Relaxed structures: In2Ga2PAs3

One point defect at a time was put into In2Ga2PAs3: P-on-In antisite (site 2 of 4); As-on-In antisite (site 2 of 4); In vacancy (site 3 of 4). The perfect cell has 32 atoms. Its lattice was held, and the atoms relaxed.

In2Ga2PAs3 (Pm), relaxed in r2SCAN:
{"group": "Pm", "cell": {"a": 7.171, "b": 4.11, "c": 13.681, "beta": 99.68}, "sites": [["As", "1a", 0.5479, 0, 0.6837], ["As", "1a", 0.7985, 0, 0.4316], ["As", "1b", 0.08, 0.5, 0.6947], ["As", "1b", 0.3254, 0.5, 0.4409], ["As", "1b", 0.576, 0.5, 0.1909], ["As", "1b", 0.8299, 0.5, 0.9443], ["Ga", "1b", 0.1322, 0.5, 0.8782], ["Ga", "1b", 0.3745, 0.5, 0.6245], ["Ga", "1b", 0.6233, 0.5, 0.3741], ["Ga", "1b", 0.8809, 0.5, 0.1274], ["In", "1a", 0.1235, 0, 0.3694], ["In", "1a", 0.3677, 0, 0.1223], ["In", "1a", 0.6199, 0, 0.8781], ["In", "1a", 0.8763, 0, 0.6256], ["P", "1a", 0.0473, 0, 0.1809], ["P", "1a", 0.2967, 0, 0.9334]]}

In2Ga2PAs3 (Pm), relaxed in PBEsol:
{"group": "Pm", "cell": {"a": 7.146, "b": 4.1, "c": 13.644, "beta": 99.76}, "sites": [["As", "1a", 0.5481, 0, 0.6839], ["As", "1a", 0.7988, 0, 0.4316], ["As", "1b", 0.08, 0.5, 0.6949], ["As", "1b", 0.3251, 0.5, 0.4409], ["As", "1b", 0.5757, 0.5, 0.1907], ["As", "1b", 0.8298, 0.5, 0.9443], ["Ga", "1b", 0.1326, 0.5, 0.8784], ["Ga", "1b", 0.3744, 0.5, 0.6245], ["Ga", "1b", 0.6231, 0.5, 0.374], ["Ga", "1b", 0.8812, 0.5, 0.1276], ["In", "1a", 0.1235, 0, 0.3691], ["In", "1a", 0.3675, 0, 0.1222], ["In", "1a", 0.6197, 0, 0.8783], ["In", "1a", 0.8764, 0, 0.6256], ["P", "1a", 0.0474, 0, 0.1808], ["P", "1a", 0.2968, 0, 0.9334]]}

In2Ga2PAs3 (Pm), relaxed in r2SCAN+rVV10:
{"group": "Pm", "cell": {"a": 7.144, "b": 4.093, "c": 13.628, "beta": 99.67}, "sites": [["As", "1a", 0.0802, 0, 0.6947], ["As", "1a", 0.3256, 0, 0.441], ["As", "1a", 0.576, 0, 0.1908], ["As", "1a", 0.8302, 0, 0.9443], ["As", "1b", 0.5477, 0.5, 0.6838], ["As", "1b", 0.7984, 0.5, 0.4316], ["Ga", "1a", 0.1323, 0, 0.8781], ["Ga", "1a", 0.3746, 0, 0.6244], ["Ga", "1a", 0.6233, 0, 0.374], ["Ga", "1a", 0.881, 0, 0.1274], ["In", "1b", 0.1234, 0.5, 0.3695], ["In", "1b", 0.3676, 0.5, 0.1223], ["In", "1b", 0.62, 0.5, 0.8782], ["In", "1b", 0.8762, 0.5, 0.6256], ["P", "1b", 0.047, 0.5, 0.1809], ["P", "1b", 0.2965, 0.5, 0.9333]]}

A neutral P-on-In antisite (site 2 of 4) in In2Ga2PAs3 (Pm), 32-atom cell, relaxed in r2SCAN:
32
Lattice="0 -8.2194 0 7.1706 -4.1097 0.0313 -2.3588 4.1097 13.4758" pbc="T T T"
As 1.088 -6.167 0.764
As 1.088 -2.053 0.764
P 4.879 -8.219 0.947
P 4.88 -4.11 0.928
Ga 5.935 -10.289 1.681
In 2.422 -8.219 1.69
Ga 5.935 -6.15 1.681
In 2.433 -4.11 1.657
As 5.897 -10.343 4.199
As 5.897 -6.095 4.199
As 2.457 -8.219 4.345
As 2.49 -4.11 4.281
P 0.021 0 4.997
Ga 3.592 -6.147 5.111
In 0.003 -4.11 5.061
Ga 3.592 -2.072 5.111
As 0.125 0 7.469
As 3.527 -6.164 7.571
As 3.527 -2.056 7.571
As 0.09 -4.11 7.666
Ga 1.224 -6.16 8.407
Ga 1.224 -2.06 8.407
In 4.793 -8.219 8.549
In 4.832 -4.11 8.487
As 1.123 -6.178 10.889
As 1.123 -2.042 10.889
P 4.912 -4.11 11.042
P 4.898 -8.219 11.084
In 2.46 -4.11 11.838
Ga -1.204 -2.052 11.764
Ga -1.204 2.052 11.764
In 2.459 0 11.852

A neutral P-on-In antisite (site 2 of 4) in In2Ga2PAs3 (Pm), 32-atom cell, relaxed in PBEsol:
32
Lattice="0 -8.1997 0 7.1461 -4.0998 0.0257 -2.3609 4.0998 13.4377" pbc="T T T"
As 1.085 -6.152 0.76
As 1.085 -2.048 0.76
P 4.864 -8.2 0.945
P 4.862 -4.1 0.923
In 2.426 -4.1 1.646
Ga 5.914 -10.266 1.672
In 2.415 -8.2 1.68
Ga 5.914 -6.133 1.672
As 5.882 -10.328 4.19
As 5.882 -6.072 4.19
As 2.434 -8.2 4.333
As 2.477 -4.1 4.263
In 0 -4.1 5.048
P 0.023 0 4.978
Ga 3.576 -6.131 5.096
Ga 3.576 -2.069 5.096
As 0.116 0 7.423
As 3.511 -6.15 7.549
As 3.511 -2.05 7.549
As 0.076 -4.1 7.645
Ga 1.211 -6.145 8.377
Ga 1.211 -2.054 8.377
In 4.766 -8.2 8.531
In 4.811 -4.1 8.459
As 1.111 -6.165 10.854
As 1.111 -2.034 10.854
P 4.886 -4.1 11.005
P 4.871 -8.2 11.054
Ga -1.211 -2.046 11.727
Ga -1.211 2.046 11.727
In 2.443 -4.1 11.801
In 2.441 0 11.818

A neutral P-on-In antisite (site 2 of 4) in In2Ga2PAs3 (Pm), 32-atom cell, relaxed in r2SCAN+rVV10:
32
Lattice="0 -8.1865 0 7.1439 -4.0932 0.0319 -2.3485 4.0932 13.4243" pbc="T T T"
As 1.083 -6.142 0.762
As 1.083 -2.045 0.762
P 4.862 -8.186 0.945
P 4.863 -4.093 0.926
Ga 5.913 -10.248 1.677
In 2.413 -8.186 1.686
Ga 5.913 -6.125 1.677
In 2.425 -4.093 1.652
As 5.875 -10.304 4.184
As 5.875 -6.069 4.184
As 2.449 -8.186 4.332
As 2.48 -4.093 4.266
In 0.001 -4.093 5.041
P 0.023 0 4.97
Ga 3.579 -6.122 5.094
Ga 3.579 -2.064 5.094
As 0.127 0 7.432
As 3.515 -6.139 7.543
As 3.515 -2.048 7.543
As 0.091 -4.093 7.637
Ga 1.219 -6.137 8.374
Ga 1.219 -2.05 8.374
In 4.777 -8.186 8.519
In 4.82 -4.093 8.454
As 1.119 -6.153 10.846
As 1.119 -2.034 10.846
P 4.882 -8.186 11.045
P 4.896 -4.093 11.001
Ga -1.198 -2.043 11.721
Ga -1.198 2.043 11.721
In 2.452 -4.093 11.793
In 2.45 0 11.807

A neutral As-on-In antisite (site 2 of 4) in In2Ga2PAs3 (Pm), 32-atom cell, relaxed in r2SCAN:
32
Lattice="0 -8.2194 0 7.1706 -4.1097 0.0313 -2.3588 4.1097 13.4758" pbc="T T T"
As 1.081 -6.166 0.76
As 1.081 -2.054 0.76
P 4.873 -8.219 0.918
P 4.876 -4.11 0.918
In 2.43 -4.11 1.648
Ga 5.924 -10.277 1.66
In 2.424 -8.219 1.666
Ga 5.924 -6.161 1.66
As 5.859 -10.288 4.15
As 5.859 -6.151 4.15
As 2.513 -8.219 4.304
As 2.483 -4.11 4.272
As 0.015 0 5.017
Ga 3.586 -6.144 5.106
In -0.001 -4.11 5.058
Ga 3.586 -2.075 5.106
As 3.532 -6.159 7.569
As 3.532 -2.06 7.569
As 0.144 0 7.611
As 0.102 -4.11 7.667
Ga 1.237 -6.153 8.443
Ga 1.237 -2.066 8.443
In 4.8 -8.219 8.537
In 4.834 -4.11 8.51
As 1.129 -6.168 10.912
As 1.129 -2.051 10.912
P 4.899 -8.219 11.074
P 4.91 -4.11 11.057
In 2.468 -4.11 11.838
Ga -1.205 -2.055 11.764
In 2.462 0 11.845
Ga -1.205 2.055 11.764

A neutral As-on-In antisite (site 2 of 4) in In2Ga2PAs3 (Pm), 32-atom cell, relaxed in PBEsol:
32
Lattice="0 -8.1997 0 7.1461 -4.0998 0.0257 -2.3609 4.0998 13.4377" pbc="T T T"
As 1.078 -6.151 0.758
As 1.078 -2.049 0.758
P 4.857 -8.2 0.911
P 4.859 -4.1 0.914
Ga 5.902 -10.253 1.649
Ga 5.902 -6.147 1.649
In 2.423 -4.1 1.639
In 2.419 -8.2 1.657
As 5.838 -10.266 4.137
As 5.838 -6.134 4.137
As 2.501 -8.2 4.289
As 2.469 -4.1 4.255
In -0.006 -4.1 5.045
As 0.013 0 4.992
Ga 3.569 -6.127 5.093
Ga 3.569 -2.072 5.093
As 3.516 -6.145 7.549
As 3.516 -2.055 7.549
As 0.091 -4.1 7.647
As 0.135 0 7.568
Ga 1.224 -6.14 8.414
Ga 1.224 -2.06 8.414
In 4.776 -8.2 8.516
In 4.814 -4.1 8.483
As 1.117 -6.156 10.878
As 1.117 -2.044 10.878
P 4.873 -8.2 11.043
P 4.884 -4.1 11.02
Ga -1.212 -2.049 11.729
Ga -1.212 2.049 11.729
In 2.45 -4.1 11.799
In 2.446 0 11.812

A neutral As-on-In antisite (site 2 of 4) in In2Ga2PAs3 (Pm), 32-atom cell, relaxed in r2SCAN+rVV10:
32
Lattice="0 -8.1865 0 7.1439 -4.0932 0.0319 -2.3485 4.0932 13.4243" pbc="T T T"
As 1.075 -6.141 0.757
As 1.075 -2.046 0.757
P 4.855 -8.186 0.914
P 4.859 -4.093 0.917
In 2.421 -4.093 1.643
Ga 5.901 -10.236 1.655
In 2.415 -8.186 1.661
Ga 5.901 -6.137 1.655
As 5.836 -10.247 4.135
As 5.836 -6.126 4.135
As 2.508 -8.186 4.289
As 2.472 -4.093 4.257
In -0.003 -4.093 5.039
As 0.017 0 4.994
Ga 3.572 -6.118 5.089
Ga 3.572 -2.068 5.089
As 3.52 -6.135 7.541
As 3.52 -2.052 7.541
As 0.103 -4.093 7.639
As 0.146 0 7.577
Ga 1.234 -6.13 8.41
Ga 1.234 -2.057 8.41
In 4.784 -8.186 8.507
In 4.82 -4.093 8.477
As 1.125 -6.144 10.87
As 1.125 -2.043 10.87
P 4.883 -8.186 11.036
P 4.895 -4.093 11.016
Ga -1.199 -2.046 11.719
Ga -1.199 2.046 11.719
In 2.46 -4.093 11.791
In 2.454 0 11.801

A neutral In vacancy (site 3 of 4) in In2Ga2PAs3 (Pm), 32-atom cell, relaxed in r2SCAN:
31
Lattice="0 -8.2194 0 7.1706 -4.1097 0.0313 -2.3588 4.1097 13.4758" pbc="T T T"
As 1.091 -6.161 0.73
As 1.091 -2.058 0.73
P 4.887 -8.219 0.909
P 4.91 -4.11 0.887
In 2.436 -8.219 1.638
Ga 5.944 -10.271 1.67
Ga 5.944 -6.168 1.67
In 2.456 -4.11 1.659
As 5.836 -10.268 4.157
As 5.836 -6.171 4.157
As 2.459 -8.219 4.263
As 2.438 -4.11 4.317
Ga 3.557 -6.177 5.149
Ga 3.557 -2.043 5.149
In -0.027 0 5.068
In -0.068 -4.11 5.18
As 3.555 -6.363 7.609
As 3.555 -1.856 7.609
As 0.056 0 7.685
As -0.034 -4.11 7.814
Ga 1.224 -6.166 8.444
Ga 1.224 -2.054 8.444
In 4.707 -4.11 8.48
P 5.022 -8.219 10.855
As 1.18 -6.194 10.919
As 1.18 -2.025 10.919
P 4.932 -4.11 11.037
Ga -1.181 -2.089 11.7
Ga -1.181 2.089 11.7
In 2.501 -4.11 11.824
In 2.632 0 11.765

A neutral In vacancy (site 3 of 4) in In2Ga2PAs3 (Pm), 32-atom cell, relaxed in PBEsol:
31
Lattice="0 -8.1997 0 7.1461 -4.0998 0.0257 -2.3609 4.0998 13.4377" pbc="T T T"
As 1.087 -6.146 0.717
As 1.087 -2.054 0.717
P 4.87 -8.2 0.899
P 4.891 -4.1 0.877
In 2.429 -8.2 1.629
Ga 5.923 -10.247 1.659
Ga 5.923 -6.153 1.659
In 2.446 -4.1 1.663
As 5.815 -10.238 4.145
As 5.815 -6.162 4.145
As 2.45 -8.2 4.25
As 2.431 -4.1 4.324
In -0.03 0 5.061
Ga 3.548 -6.166 5.159
In -0.067 -4.1 5.196
Ga 3.548 -2.033 5.159
As 3.576 -6.413 7.618
As 3.576 -1.786 7.618
As 0.051 0 7.672
As -0.143 -4.1 7.83
Ga 1.219 -6.124 8.392
In 4.666 -4.1 8.436
Ga 1.219 -2.075 8.392
P 4.992 -8.2 10.747
As 1.169 -6.183 10.873
As 1.169 -2.017 10.873
P 4.908 -4.1 10.989
Ga -1.193 -2.093 11.649
Ga -1.193 2.093 11.649
In 2.628 0 11.724
In 2.484 -4.1 11.782

A neutral In vacancy (site 3 of 4) in In2Ga2PAs3 (Pm), 32-atom cell, relaxed in r2SCAN+rVV10:
31
Lattice="0 -8.1865 0 7.1439 -4.0932 0.0319 -2.3485 4.0932 13.4243" pbc="T T T"
As 1.085 -6.137 0.721
As 1.085 -2.05 0.721
P 4.871 -8.186 0.908
P 4.892 -4.093 0.881
In 2.427 -8.186 1.631
Ga 5.923 -10.231 1.665
Ga 5.923 -6.142 1.665
In 2.445 -4.093 1.658
As 5.813 -10.227 4.143
As 5.813 -6.146 4.143
As 2.452 -8.186 4.247
As 2.426 -4.093 4.312
Ga 3.546 -6.153 5.14
Ga 3.546 -2.033 5.14
In -0.025 0 5.054
In -0.073 -4.093 5.176
As 3.556 -6.366 7.593
As 3.556 -1.821 7.593
As 0.056 0 7.661
As -0.076 -4.093 7.806
Ga 1.22 -6.133 8.404
In 4.682 -4.093 8.441
Ga 1.22 -2.054 8.404
P 5.012 -8.186 10.779
As 1.18 -6.171 10.874
As 1.18 -2.015 10.874
P 4.919 -4.093 10.991
Ga -1.173 -2.083 11.648
Ga -1.173 2.083 11.648
In 2.635 0 11.715
In 2.496 -4.093 11.779
